Relaxed structures: PbCl2

The amount of Sb in PbCl2 was varied, by putting it in place of one Pb atom in cells of 24 and 12 atoms. In each cell the atoms and the lattice relaxed.

Sb substituting for Pb in PbCl2 (Pnma), 12.5% Sb, spin-polarized, relaxed in r2SCAN (VASP):
24
Lattice="0.0242 -7.7525 4.6153 -0.0242 7.7525 4.6153 -9.1906 0.0285 -4.6153" pbc="T T T"
Cl -8.515 1.202 -1.331
Pb -8.389 -2.029 -1.2
Pb -5.333 1.784 -1.246
Cl -3.182 0.066 -1.104
Cl -3.862 -5.004 1.154
Cl -7.818 -3.845 1.154
Pb -3.821 -1.847 1.154
Cl -0.744 -1.158 1.154
Cl -6.102 -0.168 1.154
Pb -1.035 2.297 1.154
Cl -3.992 2.762 1.154
Cl -7.737 3.878 1.154
Cl -1.555 4.195 3.248
Cl -3.182 0.066 3.412
Cl -5.351 4.942 3.439
Cl -5.327 -2.811 3.484
Pb -8.389 -2.029 3.508
Cl -8.515 1.202 3.639
Pb -5.333 1.784 3.553
Cl -1.531 -3.558 3.675
Pb -3.796 -1.914 5.769
Cl -0.683 -0.916 5.769
Cl -6.051 -0.17 5.769
Sb -0.044 1.616 5.769

Sb substituting for Pb in PbCl2 (Pnma), 12.5% Sb, spin-polarized, relaxed in PBEsol (GPAW):
24
Lattice="-0.0054 -7.6033 4.5528 0.0054 7.6033 4.5528 -9.0512 -0.0067 -4.5528" pbc="T T T"
Cl -8.374 1.149 -1.323
Pb -8.244 -1.995 -1.162
Pb -5.274 1.729 -1.235
Cl -3.13 0.023 -1.096
Cl -3.788 -4.942 1.138
Cl -7.707 -3.804 1.138
Pb -3.739 -1.85 1.138
Cl -0.747 -1.114 1.138
Cl -6.042 -0.178 1.138
Pb -1.03 2.235 1.138
Cl -3.929 2.68 1.138
Cl -7.574 3.784 1.138
Cl -1.528 4.118 3.214
Cl -5.268 -2.788 3.429
Pb -8.244 -1.995 3.438
Cl -3.13 0.023 3.373
Cl -5.263 4.815 3.4
Pb -5.274 1.729 3.512
Cl -1.534 -3.485 3.615
Cl -8.374 1.149 3.599
Pb -3.699 -1.902 5.691
Cl -0.7 -0.899 5.691
Cl -5.978 -0.195 5.691
Sb -0.044 1.631 5.691

Sb substituting for Pb in PbCl2 (Pnma), 25% Sb, spin-polarized, relaxed in r2SCAN (VASP):
12
Lattice="0 0 -4.6661 0.0482 -7.7242 0 -9.1786 0.0503 0" pbc="T T T"
Sb -0.303 -5.9 -3.5
Cl -3.891 -5.018 -3.5
Cl -7.872 -3.735 -3.5
Pb -3.821 -1.987 -3.5
Cl -0.727 -0.828 -3.5
Cl -6.101 -0.217 -3.5
Cl -8.45 -6.304 -1.167
Pb -5.172 -6.012 -1.167
Cl -1.525 -3.432 -1.167
Cl -5.362 -2.872 -1.167
Pb -8.438 -1.969 -1.167
Cl -3.171 -0.046 -1.167

Sb substituting for Pb in PbCl2 (Pnma), 25% Sb, spin-polarized, relaxed in PBEsol (GPAW):
12
Lattice="0 0 -4.6063 -0.0346 -7.538 0 -9.0202 -0.0483 0" pbc="T T T"
Sb -0.4 -5.643 -3.455
Cl -3.854 -4.99 -3.455
Cl -7.714 -3.73 -3.455
Pb -3.733 -1.989 -3.455
Cl -0.763 -0.817 -3.455
Cl -6.03 -0.269 -3.455
Cl -8.385 -6.251 -1.152
Pb -5.203 -5.914 -1.152
Cl -1.486 -3.436 -1.152
Cl -5.308 -2.864 -1.152
Pb -8.292 -1.942 -1.152
Cl -3.127 -0.135 -1.152
